Relaxed structures: GaAlN2

Films of GaAlN2 with (11-20) faces were cut to different thicknesses. Each has the bulk's composition, and bare surfaces. Indices refer to the conventional cell of the ordered crystal (R-3m). On the cubic axes of the simpler crystal in which Al and Ga aren't told apart, (11-20) is of the type {110}. The in-plane lattice was held at the bulk's, and all atoms relaxed.

The (11-20) surface of GaAlN2 (R-3m), 4.4 Å film, relaxed in PBE (VASP):
12
Lattice="5.1137 0 0 -1.7029 4.8192 0 0 0 15.9509" pbc="T T F"
Ga 2.557 0 6.481
N 0.778 1.217 6.56
Al -0.851 2.41 6.628
N 2.632 3.602 6.56
Al 0 0 7.975
N 3.477 1.187 7.975
Ga 1.705 2.41 7.975
N -0.066 3.632 7.975
Al -0.851 2.41 9.323
N 0.778 1.217 9.391
N 2.632 3.602 9.391
Ga 2.557 0 9.47

The (11-20) surface of GaAlN2 (R-3m), 5.9 Å film, relaxed in PBE (VASP):
16
Lattice="5.1137 0 0 -1.7029 4.8192 0 0 0 17.4264" pbc="T T F"
N 0.784 1.222 6.543
N 2.627 3.597 6.543
Ga 2.557 0 6.563
Al -0.851 2.41 6.698
Al 0 0 7.802
Ga 1.705 2.41 7.806
N 3.469 1.178 7.916
N -0.058 3.641 7.916
N 0.793 1.232 9.51
N 2.617 3.588 9.51
Ga 2.557 0 9.62
Al -0.851 2.41 9.625
Al 0 0 10.728
N 3.479 1.188 10.884
Ga 1.705 2.41 10.863
N -0.068 3.632 10.884

The (11-20) surface of GaAlN2 (R-3m), 7.4 Å film, relaxed in PBE (VASP):
20
Lattice="5.1137 0 0 -1.7029 4.8192 0 0 0 18.9019" pbc="T T F"
Ga 2.557 0 6.518
N 0.789 1.21 6.565
N 2.621 3.609 6.565
Al -0.851 2.41 6.665
Al 0 0 7.908
N 3.473 1.198 7.949
Ga 1.705 2.41 7.879
N -0.062 3.621 7.949
Ga 2.557 0 9.451
N 0.8 1.194 9.451
Al -0.851 2.41 9.451
N 2.611 3.625 9.451
Al 0 0 10.994
N 3.473 1.198 10.953
Ga 1.705 2.41 11.023
N -0.062 3.621 10.953
Al -0.851 2.41 12.237
N 0.789 1.21 12.337
N 2.621 3.609 12.337
Ga 2.557 0 12.384

The (11-20) surface of GaAlN2 (R-3m), 8.9 Å film, relaxed in PBE (VASP):
24
Lattice="5.1137 0 0 -1.7029 4.8192 0 0 0 20.3773" pbc="T T F"
Ga 2.557 0 6.543
N 0.786 1.21 6.56
N 2.625 3.61 6.56
Al -0.851 2.41 6.681
Ga 1.705 2.41 7.824
Al 0 0 7.871
N 3.467 1.192 7.932
N -0.056 3.627 7.932
Ga 2.557 0 9.51
N 0.795 1.196 9.475
Al -0.851 2.41 9.521
N 2.616 3.624 9.475
Al 0 0 10.857
N 3.467 1.214 10.902
Ga 1.705 2.41 10.868
N -0.056 3.605 10.902
N 0.795 1.217 12.446
N 2.615 3.602 12.446
Al -0.851 2.41 12.506
Ga 2.557 0 12.553
Al 0 0 13.696
N 3.477 1.2 13.818
Ga 1.705 2.41 13.835
N -0.066 3.619 13.818
